Crystal record: Pb8Sn2Se5Te5 (Cm)

The starting structure is that of Pb4SnSe5 (R-3m), with half of the Se replaced by Te in one ordered arrangement.

PBEsol: plane-wave DFT (VASP), gave the structure
MACE-MPA-0: machine-learned potential, relaxed for itself

Computing times, on virtual CPUs of a shared server
Method | k-points | One run
PBEsol (VASP) | 5×3×5 | 4.2 min on 12 CPUs
MACE-MPA-0 | n/a | under 1 s on 1 CPU
One run is the wall time to compute the 20-atom cell from scratch, at fixed geometry with those k-points, plus any analysis of its bands, orbitals and charges, which differs between methods.

Spin-orbit coupling is left out of the properties listed below, though the crystal holds Pb and Te.

Monoclinic, Cm (No. 8), with a = 36.180 Å, b = 4.415 Å, c = 7.630 Å, β = 93.9°
Se 2a (0.4518, 0, 0.152), 2a (0.3532, 0, 0.451), 2a (0.5431, 0, 0.850), 2a (0.2551, 0, 0.750), 2a (0.9528, 0, 0.650)
Sn 2a (0.9954, 0, 0.998), 2a (0.4961, 0, 0.502)
Te 2a (0.0459, 0, 0.347), 2a (0.7502, 0, 0.252), 2a (0.1527, 0, 0.048), 2a (0.6445, 0, 0.551), 2a (0.8548, 0, 0.952)
Pb 2a (0.9027, 0, 0.313), 2a (0.3019, 0, 0.101), 2a (0.1991, 0, 0.417), 2a (0.5966, 0, 0.182), 2a (0.4047, 0, 0.790), 2a (0.8032, 0, 0.599), 2a (0.7043, 0, 0.882), 2a (0.0918, 0, 0.716)

At 0 K, MACE-MPA-0 finds a vibration that is very soft or unstable.

Property | PBEsol | MACE-MPA-0
Band gap (eV) | 0.20 | n/a
Formation energy (eV/atom) | −0.423 | −0.461
Volume per atom (Å³) | 30.40 | 32.43

The PBEsol gap is so narrow that the bands may be crossed or inverted. The tight-binding model GFN1-xTB disagrees on the volume per atom, giving 26.96 Å³. mBJ in the program VASP has no result, as it failed a test of convergence.